Relaxed structures: AlGaPAs

The amount of Ni in AlGaPAs was varied, by putting it in place of one Al atom (site 1 of 3) in cells of 32 and 16 atoms. In each cell the atoms and the lattice relaxed.

Ni substituting for Al (site 1 of 3) in AlGaPAs (Fmm2), 12.5% Ni, relaxed in PBEsol (VASP):
32
Lattice="0.0001 7.857 0 -7.8511 -0.0001 0 3.9255 0.0001 10.986" pbc="T T T"
Ga -1.963 0 1.405
Ga -5.888 3.928 1.425
Ga -1.963 3.928 1.406
Ga -5.888 0 1.472
P -1.955 1.972 2.747
P -1.97 5.885 2.747
P -5.896 1.991 2.786
P -5.88 5.866 2.786
Al -3.909 2.001 4.106
Ga -0.017 2.003 4.117
Ga -3.908 5.854 4.117
Al -0.017 5.856 4.106
As -3.926 0.003 5.488
As 0 7.854 5.488
As -3.814 3.928 5.641
As -0.111 3.929 5.641
Al -1.963 0 6.916
Al 1.963 0 6.914
Al 1.963 3.929 6.937
Ni -1.963 3.928 7.02
P -1.95 2.04 8.121
P -1.975 5.817 8.121
P 1.957 1.955 8.25
P 1.968 5.902 8.25
Al -3.888 1.977 9.512
Ga -0.037 1.968 9.528
Ga -3.889 5.889 9.528
Al -0.037 5.88 9.512
As -3.894 0.006 10.977
As -3.915 3.931 10.97
As -0.01 3.926 10.97
As -0.031 7.851 10.977

Ni substituting for Al (site 1 of 3) in AlGaPAs (Fmm2), 25% Ni, relaxed in PBEsol (VASP):
16
Lattice="-3.8698 3.9267 0 3.8713 3.9281 0 0.0008 3.9274 -10.9721" pbc="T T T"
Ga 1.937 7.855 -9.571
Ga -1.934 7.854 -9.521
P -1.927 5.869 -8.208
P 1.929 5.913 -8.208
Ga 0.001 5.891 -6.835
Al 0.002 9.819 -6.842
As 0.123 3.929 -5.38
As -0.121 7.853 -5.38
Al -1.935 3.927 -4.021
Ni 1.936 3.928 -3.957
P 1.924 5.811 -2.852
P -1.922 5.972 -2.852
Al 0 1.964 -1.508
Ga 0.001 5.891 -1.485
As -3.849 3.93 -0.034
As -0.02 3.924 -0.034
